Relaxed structures: CuAl7

In CuAl7, every Cu atom was replaced by Ni, Ag or Pt. Each began in the structure of CuAl7, and the atoms and the lattice relaxed within its symmetry.

CuAl7 (C2/m), relaxed in AM05 (VASP):
{"group": "C2/m", "cell": {"a": 9.674, "b": 5.614, "c": 4.798, "beta": 109.18}, "sites": [["Al", "2b", 0, 0.5, 0], ["Al", "4e", 0.25, 0.25, 0], ["Al", "4h", 0, 0.246, 0.5], ["Al", "4i", 0.246, 0, 0.4878], ["Cu", "2a", 0, 0, 0]]}

NiAl7 (C2/m), relaxed in r2SCAN (our DFT code):
{"group": "C2/m", "cell": {"a": 9.616, "b": 5.538, "c": 4.75, "beta": 109.93}, "sites": [["Al", "2b", 0, 0.5, 0], ["Al", "4e", 0.25, 0.25, 0], ["Al", "4h", 0, 0.2452, 0.5], ["Al", "4i", 0.2429, 0, 0.4797], ["Ni", "2a", 0, 0, 0]]}

NiAl7 (C2/m), relaxed in PBEsol (our DFT code):
{"group": "C2/m", "cell": {"a": 9.656, "b": 5.553, "c": 4.753, "beta": 110.02}, "sites": [["Al", "2b", 0, 0.5, 0], ["Al", "4e", 0.25, 0.25, 0], ["Al", "4h", 0, 0.2449, 0.5], ["Al", "4i", 0.2421, 0, 0.4782], ["Ni", "2a", 0, 0, 0]]}

NiAl7 (C2/m), relaxed in AM05 (VASP):
{"group": "C2/m", "cell": {"a": 9.644, "b": 5.547, "c": 4.753, "beta": 109.97}, "sites": [["Al", "2b", 0, 0.5, 0], ["Al", "4e", 0.25, 0.25, 0], ["Al", "4h", 0, 0.245, 0.5], ["Al", "4i", 0.2426, 0, 0.4793], ["Ni", "2a", 0, 0, 0]]}

AgAl7 (C2/m), relaxed in r2SCAN (our DFT code):
{"group": "C2/m", "cell": {"a": 9.849, "b": 5.679, "c": 4.891, "beta": 109.17}, "sites": [["Ag", "2a", 0, 0, 0], ["Al", "2b", 0, 0.5, 0], ["Al", "4e", 0.25, 0.25, 0], ["Al", "4h", 0, 0.2532, 0.5], ["Al", "4i", 0.2494, 0.5, 0.5013]]}

AgAl7 (C2/m), relaxed in PBEsol (our DFT code):
{"group": "C2/m", "cell": {"a": 9.871, "b": 5.699, "c": 4.885, "beta": 109.01}, "sites": [["Ag", "2a", 0, 0, 0], ["Al", "2b", 0, 0.5, 0], ["Al", "4e", 0.25, 0.25, 0], ["Al", "4h", 0, 0.2522, 0.5], ["Al", "4i", 0.2498, 0.5, 0.5025]]}

AgAl7 (C2/m), relaxed in AM05 (VASP):
{"group": "C2/m", "cell": {"a": 9.85, "b": 5.688, "c": 4.884, "beta": 109.02}, "sites": [["Ag", "2a", 0, 0, 0], ["Al", "2b", 0, 0.5, 0], ["Al", "4e", 0.25, 0.25, 0], ["Al", "4h", 0, 0.2521, 0.5], ["Al", "4i", 0.2498, 0.5, 0.5023]]}

PtAl7 (C2/m), relaxed in PBEsol (our DFT code):
{"group": "C2/m", "cell": {"a": 9.794, "b": 5.598, "c": 4.778, "beta": 109.49}, "sites": [["Al", "2b", 0, 0.5, 0], ["Al", "4e", 0.25, 0.25, 0], ["Al", "4h", 0, 0.2492, 0.5], ["Al", "4i", 0.247, 0, 0.4858], ["Pt", "2a", 0, 0, 0]]}

PtAl7 (C2/m), relaxed in AM05 (VASP):
{"group": "C2/m", "cell": {"a": 9.768, "b": 5.591, "c": 4.778, "beta": 109.48}, "sites": [["Al", "2b", 0, 0.5, 0], ["Al", "4e", 0.25, 0.25, 0], ["Al", "4h", 0, 0.249, 0.5], ["Al", "4i", 0.2471, 0, 0.4863], ["Pt", "2a", 0, 0, 0]]}

AgAl7 (C2/m), held on the lattice of CuAl7, relaxed in r2SCAN (our DFT code):
{"group": "C2/m", "cell": {"a": 9.661, "b": 5.593, "c": 4.802, "beta": 109.38}, "sites": [["Ag", "2a", 0, 0, 0], ["Al", "2b", 0, 0.5, 0], ["Al", "4e", 0.25, 0.25, 0], ["Al", "4h", 0, 0.2534, 0.5], ["Al", "4i", 0.2493, 0.5, 0.5011]]}

AgAl7 (C2/m), held on the lattice of CuAl7, relaxed in PBEsol (our DFT code):
{"group": "C2/m", "cell": {"a": 9.693, "b": 5.62, "c": 4.798, "beta": 109.26}, "sites": [["Ag", "2a", 0, 0, 0], ["Al", "2b", 0, 0.5, 0], ["Al", "4e", 0.25, 0.25, 0], ["Al", "4h", 0, 0.2526, 0.5], ["Al", "4i", 0.2497, 0.5, 0.5023]]}

AgAl7 (C2/m), held on the lattice of CuAl7, relaxed in AM05 (VASP):
{"group": "C2/m", "cell": {"a": 9.677, "b": 5.613, "c": 4.801, "beta": 109.24}, "sites": [["Ag", "2a", 0, 0, 0], ["Al", "2b", 0, 0.5, 0], ["Al", "4e", 0.25, 0.25, 0], ["Al", "4h", 0, 0.2524, 0.5], ["Al", "4i", 0.2497, 0.5, 0.5021]]}
